Relaxed structures: YB2

In YB2, one Y atom in 8 was replaced by Sc, La or Hf. All runs used one cell of 24 atoms, in which the atoms and the lattice relaxed.

Sc substituting for Y in YB2 (P6/mmm), 1 in 8, relaxed in r2SCAN (VASP):
{"group": "P6/mmm", "cell": {"a": 6.562, "c": 7.66}, "sites": [["B", "4h", "1/3", "2/3", 0.2479], ["B", "12o", 0.1644, 0.3288, 0.2464], ["Sc", "1a", 0, 0, 0], ["Y", "1b", 0, 0, 0.5], ["Y", "3f", 0, 0.5, 0], ["Y", "3g", 0, 0.5, 0.5]]}

Sc substituting for Y in YB2 (P6/mmm), 1 in 8, relaxed in PBE (Quantum ESPRESSO):
{"group": "P6/mmm", "cell": {"a": 6.551, "c": 7.65}, "sites": [["B", "4h", "1/3", "2/3", 0.2478], ["B", "12o", 0.1645, 0.3291, 0.2463], ["Sc", "1a", 0, 0, 0], ["Y", "1b", 0, 0, 0.5], ["Y", "3f", 0, 0.5, 0], ["Y", "3g", 0, 0.5, 0.5]]}

La substituting for Y in YB2 (P6/mmm), 1 in 8, relaxed in r2SCAN (VASP):
{"group": "P6/mmm", "cell": {"a": 6.62, "c": 7.859}, "sites": [["B", "4h", "1/3", "2/3", 0.2531], ["B", "12o", 0.1697, 0.3394, 0.2556], ["La", "1a", 0, 0, 0], ["Y", "1b", 0, 0, 0.5], ["Y", "3f", 0, 0.5, 0], ["Y", "3g", 0, 0.5, 0.5]]}

La substituting for Y in YB2 (P6/mmm), 1 in 8, relaxed in PBE (Quantum ESPRESSO):
{"group": "P6/mmm", "cell": {"a": 6.606, "c": 7.85}, "sites": [["B", "4h", "1/3", "2/3", 0.2532], ["B", "12o", 0.1695, 0.339, 0.2556], ["La", "1a", 0, 0, 0], ["Y", "1b", 0, 0, 0.5], ["Y", "3f", 0, 0.5, 0], ["Y", "3g", 0, 0.5, 0.5]]}

Hf substituting for Y in YB2 (P6/mmm), 1 in 8, relaxed in r2SCAN (VASP):
{"group": "P6/mmm", "cell": {"a": 6.561, "c": 7.615}, "sites": [["B", "4h", "1/3", "2/3", 0.2473], ["B", "12o", 0.1635, 0.327, 0.2441], ["Hf", "1a", 0, 0, 0], ["Y", "1b", 0, 0, 0.5], ["Y", "3f", 0, 0.5, 0], ["Y", "3g", 0, 0.5, 0.5]]}

Hf substituting for Y in YB2 (P6/mmm), 1 in 8, relaxed in PBE (Quantum ESPRESSO):
{"group": "P6/mmm", "cell": {"a": 6.554, "c": 7.608}, "sites": [["B", "4h", "1/3", "2/3", 0.2473], ["B", "12o", 0.1639, 0.3278, 0.2444], ["Hf", "1a", 0, 0, 0], ["Y", "1b", 0, 0, 0.5], ["Y", "3f", 0, 0.5, 0], ["Y", "3g", 0, 0.5, 0.5]]}
